Relaxed structures: BaIr2BP

One point defect at a time was put into BaIr2BP: P vacancy; B-on-P antisite; Ir vacancy. The perfect cell has 25 atoms. Its lattice was held, and the atoms relaxed.

A neutral P vacancy in BaIr2BP (I4mm), 25-atom cell, relaxed in r2SCAN:
{"group": "I4", "cell": {"a": 8.811, "c": 12.062}, "sites": [["B", "2a", 0, 0, 0.4717], ["B", "8c", 0.0993, 0.2988, 0.9847], ["Ba", "2a", 0, 0, 0.8021], ["Ba", "8c", 0.101, 0.3005, 0.2996], ["Ir", "4b", 0, 0.5, 0.0475], ["Ir", "8c", 0.0964, 0.7999, 0.5483], ["Ir", "8c", 0.0994, 0.8036, 0.0429], ["P", "8c", 0.1074, 0.302, 0.6471]]}

A neutral P vacancy in BaIr2BP (I4mm), 25-atom cell, relaxed in PBEsol:
{"group": "I4", "cell": {"a": 8.765, "c": 11.815}, "sites": [["B", "2a", 0, 0, 0.4716], ["B", "8c", 0.0993, 0.299, 0.9814], ["Ba", "2a", 0, 0, 0.8022], ["Ba", "8c", 0.1012, 0.3004, 0.2998], ["Ir", "4b", 0, 0.5, 0.0472], ["Ir", "8c", 0.0966, 0.7997, 0.5483], ["Ir", "8c", 0.0992, 0.804, 0.0429], ["P", "8c", 0.1075, 0.3024, 0.6502]]}

A neutral B-on-P antisite in BaIr2BP (I4mm), 25-atom cell, relaxed in r2SCAN:
{"group": "I4", "cell": {"a": 8.811, "c": 12.062}, "sites": [["B", "2a", 0, 0, 0.1072], ["B", "2a", 0, 0, 0.474], ["B", "8c", 0.1004, 0.3017, 0.9814], ["Ba", "2a", 0, 0, 0.8024], ["Ba", "8c", 0.1007, 0.3003, 0.3007], ["Ir", "4b", 0, 0.5, 0.0501], ["Ir", "8c", 0.0995, 0.8001, 0.549], ["Ir", "8c", 0.0995, 0.801, 0.0483], ["P", "8c", 0.101, 0.2991, 0.6528]]}

A neutral B-on-P antisite in BaIr2BP (I4mm), 25-atom cell, relaxed in PBEsol:
{"group": "I4", "cell": {"a": 8.765, "c": 11.815}, "sites": [["B", "2a", 0, 0, 0.1113], ["B", "2a", 0, 0, 0.4724], ["B", "8c", 0.1003, 0.3014, 0.9787], ["Ba", "2a", 0, 0, 0.8026], ["Ba", "8c", 0.1006, 0.3, 0.3007], ["Ir", "4b", 0, 0.5, 0.0495], ["Ir", "8c", 0.0995, 0.8, 0.5488], ["Ir", "8c", 0.0995, 0.8011, 0.048], ["P", "8c", 0.1011, 0.2994, 0.6556]]}

A neutral Ir vacancy in BaIr2BP (I4mm), 25-atom cell, relaxed in r2SCAN:
24
Lattice="5.9108 1.9703 -6.0311 1.9703 -5.9108 -6.0311 -1.9703 5.9108 -6.0311" pbc="T T T"
Ir 5.903 -0.016 -15.053
Ir 3.971 2.001 -15.135
Ba 3.912 3.949 -12.081
Ba 3.929 -0.01 -12.004
B 1.945 1.971 -9.936
B 1.995 5.91 -9.936
B 1.937 -1.977 -9.795
B 5.944 -1.963 -9.795
Ir 1.94 -0.031 -9.104
Ir 5.937 0 -9.123
Ir 3.916 1.922 -9.052
Ir 1.97 3.941 -9.056
Ir 0.008 1.986 -9.022
P 3.94 -3.746 -8.053
P 3.941 -0.194 -8.053
P 0 0 -7.784
P 3.931 3.899 -7.813
P 0.009 3.982 -7.813
Ba 1.999 -1.978 -6.05
Ba 1.982 1.98 -5.973
B 0 0 -3.878
Ir -0.026 1.97 -3.092
Ir 1.995 0.048 -3.021
Ba 0 0 -0.015

A neutral Ir vacancy in BaIr2BP (I4mm), 25-atom cell, relaxed in PBEsol:
24
Lattice="5.8796 1.9599 -5.9076 1.9599 -5.8796 -5.9076 -1.9599 5.8796 -5.9076" pbc="T T T"
Ir 5.873 -0.016 -14.75
Ir 3.954 1.987 -14.829
Ba 3.906 -0.011 -11.759
Ba 3.891 3.927 -11.829
B 1.937 1.961 -9.755
B 1.983 5.879 -9.755
B 1.936 -1.966 -9.62
B 5.903 -1.953 -9.62
Ir 1.925 -0.027 -8.921
Ir 5.91 0.003 -8.94
Ir 3.896 1.908 -8.866
Ir 1.96 3.92 -8.873
Ir 0.006 1.976 -8.842
P 3.919 -3.696 -7.871
P 3.921 -0.224 -7.871
P 0 0 -7.587
P 3.911 3.879 -7.619
P 0.009 3.961 -7.619
Ba 1.989 -1.967 -5.921
Ba 1.974 1.971 -5.851
B 0 0 -3.825
Ir 1.983 0.052 -2.958
Ir -0.03 1.957 -3.033
Ba 0 0 -0.017
